PdNi2 (C2/c)

The starting structure is that of Ni (Fm-3m), with 1/3 of the Ni replaced by Pd in one ordered arrangement.

How was it computed?
The geometry is from PBEsol (VASP, 450 eV cutoff) under symmetry constraints. Values from the machine-learned potential PET-OMat-S follow a separate relaxation.

Computing times, on virtual CPUs of a shared server
Method | k-points | One run
PBEsol (VASP) | 10×10×9 | 3.8 min on 4 CPUs
PET-OMat-S | n/a | under 1 s on 1 CPU
One run is the wall time to compute the 6-atom cell from scratch, at fixed geometry with those k-points, plus any analysis of its bands, orbitals and charges, which differs between methods.

The density of states is a broadened average over interpolated bands, and can be 20% or more from the value at the Fermi level itself. Bulk PdNi2 was computed with parallel spins. At its relaxed geometry under PBEsol, the lower of two antiparallel starts ends about 55 meV per magnetic atom higher, and no other order was tried.

What does the calculation predict?
Property | PBEsol | PET-OMat-S
Formation energy (eV/atom) | 0.043 | 0.031
Spin moment per atom (μB) | 0.56 | n/a
Volume per atom (Å³) | 11.90 | 12.41
Bulk modulus (GPa) | n/a | 189
Density of states at E_F (states/eV per atom) | 1.62 | n/a

It has no band gap in PBEsol, and the states at the Fermi level are mainly Ni d.

What is known of its stability?
At 0 K, PET-OMat-S finds no imaginary vibration in a supercell of 48 atoms. In PBEsol it is unstable against its elements.

Where are the atoms?
{"space_group": "C2/c (No. 15)", "abc_angstrom": [4.448, 7.667, 4.454], "angles": [90, 109.95, 90], "sites": [["Ni", "4e", 0, 0.7468, 0.25], ["Ni", "4e", 0, 0.4204, 0.25], ["Pd", "4e", 0, 0.0909, 0.25]]}